Crystal record: Sn4Ge4SSe5Te2 (Pm)

This crystal was derived from Ge8SSe5Te2 (Pm; itself made from GeSe by substitution) by replacing 50% of the Ge by Sn in an ordered pattern.

VASP relaxed the cell in rev-vdW-DF2, with PBE PAW potentials (S, Ge_d, Se, Sn_d, Te), a 500 eV cutoff, Gaussian smearing of 0.02 eV. That geometry also served for the hybrid HSE06@PBE (GPAW) and GLLB-SC (GPAW).

Computing times, on virtual CPUs of a shared server
Method | k-points | One run
rev-vdW-DF2 (VASP) | 3×7×3 | not given
GLLB-SC (GPAW) | 3×7×3 | 4.9 min on 2 CPUs
HSE06@PBE (GPAW) | 2×4×2 | 8.2 min on 4 CPUs
One run is the wall time to compute the 16-atom cell from scratch, at fixed geometry with those k-points, plus any analysis of its bands, orbitals and charges, which differs between methods.

The HSE06@PBE k-mesh misses a band edge, which was reached by a step of 0.12 eV along the rev-vdW-DF2 bands. Spin-orbit coupling is left out of the properties listed below, though the crystal holds Te. The formation energy's elemental references include the S8 molecule.

Method | Band gap (eV) | Formation energy (eV/atom) | Volume per atom (Å³) | Harmonic-mean electron mass (m_e)
rev-vdW-DF2 | 0.56 | −0.300 | 26.33 | 0.266
HSE06@PBE | 0.80 | n/a | n/a | n/a
GLLB-SC | 0.93 | n/a | n/a | 0.294

In rev-vdW-DF2 the gap is indirect; the valence edge is mainly Sn s, Se p and Te p. Local-orbital optB88-vdW in the program CP2K disagrees on the volume per atom, giving 28.63 Å³.

The crystal is monoclinic (Pm). Its primitive cell in extended XYZ format, in Å:
16
Lattice="9.2064 0 0.0079 0 4.0554 0 -4.5938 0 11.2786" pbc="T T T"
S 2.252 2.028 1.618
Ge -0.534 0 1.392
Ge -1.728 0 7.059
Ge 3.739 0 1.258
Ge 3.02 0 6.924
Sn 5.106 2.028 10.06
Sn 6.628 2.028 4.382
Sn 0.312 2.028 10.066
Sn 1.833 2.028 4.298
Se -2.217 0 9.592
Se 7 2.028 1.616
Se -0.058 2.028 7.279
Se 4.68 2.028 7.249
Se -0.056 0 3.927
Te 4.517 0 3.932
Te 2.406 0 9.64